Trigonal InAl5P3Sb3 from first principles

The starting structure is that of AlP (F-43m), with 1/6 of the Al replaced by In and 1/2 of the P replaced by Sb in one ordered arrangement.

The geometry is from r2SCAN (our DFT code, 500 eV cutoff) under symmetry constraints. Single-point runs followed with the hybrid HSE06 (our DFT code).

Computing times, on virtual CPUs of a shared AMD EPYC server
Method | k-points | One run
r2SCAN (our DFT code) | 9×9×2 | 89 s on 1 CPU
r2SCAN (GPAW) | 9×9×2 | not given
LAK (VASP) | 9×9×2 | not given
HISS (our DFT code) | 5×5×1 | 98 s on 1 CPU
HSE06 (our DFT code) | 5×5×1 | 95 s on 1 CPU
One run is the wall time to compute the 12-atom cell from scratch, at fixed geometry with those k-points, plus any analysis of its bands, orbitals and charges, which differs between methods.

Spin-orbit coupling is left out of the properties listed below, though the crystal holds Sb. The formation energy's elemental references include orthorhombic P. For the thermal conductivity, force constants were fitted to randomly displaced supercells, with k-meshes of their own, for the phonons' Boltzmann equation with three-phonon, four-phonon and isotope scattering. The crystal is perfect, ordered and at its 0 K volume, and conduction and scattering by electrons are left out. With r2SCAN or PBEsol, half of about 90 measured crystals came within a fifth and nine in ten within a factor of 2, not counting the softest and most anharmonic, for which no value is given. Where a gap was too narrow for Born charges, long-range dipole forces are left out, which in tests changed a value by up to about 10%. A random alloy can conduct several times less than an ordered one, and tens of times less if its masses differ widely.

The crystal is trigonal, P3m1 (No. 156), with a = 4.150 Å, c = 20.577 Å. Its sites are Al 1b (1/3, 2/3, 0.1803), 1c (2/3, 1/3, 0.3285), 1a (0, 0, 0.5072), 1b (1/3, 2/3, 0.6555), 1c (2/3, 1/3, 0.8342); P 1c (2/3, 1/3, 0.2130), 1b (1/3, 2/3, 0.5400), 1a (0, 0, 0.8665); In 1a (0, 0, 0.9905); Sb 1b (1/3, 2/3, 0.0517), 1a (0, 0, 0.3778), 1c (2/3, 1/3, 0.7048).

Method | Band gap (eV) | Formation energy (eV/atom) | Volume per atom (Å³) | Mean lattice thermal conductivity at 300 K (W/(m K))
r2SCAN | 0.12 | −0.363 | 25.57 | 17.1
HSE06 | 0.29 | n/a | n/a | n/a

The r2SCAN gap is so narrow that the bands may be crossed or inverted. AK13 in the program VASP disagrees on the band gap, giving 0.70 eV. PBEsol in our DFT code disagrees on the mean lattice thermal conductivity at 300 K, giving 10.3 W/(m K).

At 0 K, r2SCAN finds no imaginary vibration at the zone centre.